Pb2ScNbO6 (Pmm2)

Pb2ScNbO6 was built from Sr2ScNbO6 (Pmm2; itself made from BaTiO3 by substitution) by replacing Sr by Pb.

How was it computed?
We optimised the atoms and lattice with plane-wave PBEsol in VASP, keeping the symmetry. We then ran r2SCAN (VASP) on the result. For comparison we relaxed it with the machine-learned potential MACE-MPA-0.

Computing times, on virtual CPUs of a shared server
Method | k-points | One run
PBEsol (VASP) | 6×3×6 | 2.9 min on 1 CPU
r2SCAN (VASP) | 6×3×6 | 2.5 min on 2 CPUs
MACE-MPA-0 | n/a | under 1 s on 1 CPU
One run is the wall time to compute the 10-atom cell from scratch, at fixed geometry with those k-points, plus any analysis of its bands, orbitals and charges, which differs between methods.

A machine-learned potential finds that this structure, once disturbed, distorts and gains at least 6 meV per atom. Spin-orbit coupling is left out of the properties listed below, though the crystal holds Pb.

Where are the atoms?
data_Pb2ScNbO6
_symmetry_space_group_name_H-M 'Pmm2'
_symmetry_Int_Tables_number 25
_cell_length_a 4.002
_cell_length_b 8.06
_cell_length_c 4.232
_cell_angle_alpha 90
_cell_angle_beta 90
_cell_angle_gamma 90
loop_
_atom_site_label
_atom_site_fract_x
_atom_site_fract_y
_atom_site_fract_z
O1 0.5 0 0.9639
O2 0 0.2385 0.978
O3 0 0 0.4615
O4 0.5 0.5 0.9759
O5 0 0.5 0.4313
Sc1 0 0.5 0.9024
Pb1 0.5 0.2766 0.3481
Nb1 0 0 0.8928

What does the calculation predict?
Property | Method and value
Band gap (eV) | PBEsol gives 2.32, r2SCAN gives 2.71
Formation energy (eV/atom) | PBEsol gives −2.382, MACE-MPA-0 gives −2.403
Volume per atom (Å³) | PBEsol gives 13.65, MACE-MPA-0 gives 14.49

In PBEsol the gap is nearly direct; the valence edge is mainly O p; the conduction edge is mainly Nb d.

What has been measured?
A sample of this composition has been made, with a cell that fits Pm-3m (Caranoni et al., 1993).

What is known of its stability?
At 0 K, MACE-MPA-0 finds it unstable, with imaginary vibration at the zone centre (down to 88i cm⁻¹).